Relaxed structures: SiO2

Films of SiO2 with (0001) faces were cut to different thicknesses. Each has the bulk's composition, and bare surfaces. The in-plane lattice was held at the bulk's, and all atoms relaxed.

The (0001) surface of SiO2 (P3221), 11.0 Å film, relaxed in PBE (VASP):
18
Lattice="5.0293 0 0 -2.5147 4.3555 0 0 0 23.6264" pbc="T T F"
O 0.53 1.696 6.676
Si -0.713 1.865 7.546
O 3.276 0.719 7.979
O -1.132 3.213 8.372
Si 2.286 0.034 9.063
O 1.286 1.128 9.756
O 0.693 3.697 10.23
Si 1.19 2.299 10.899
O 2.644 2.537 11.585
O 0.129 1.818 12.041
Si 3.704 2.056 12.727
O 3.207 0.659 13.397
O -1.228 3.228 13.87
Si -0.229 4.322 14.563
O 1.382 1.142 15.255
O 0.762 3.637 15.647
Si 1.801 2.49 16.08
O 3.044 2.659 16.951
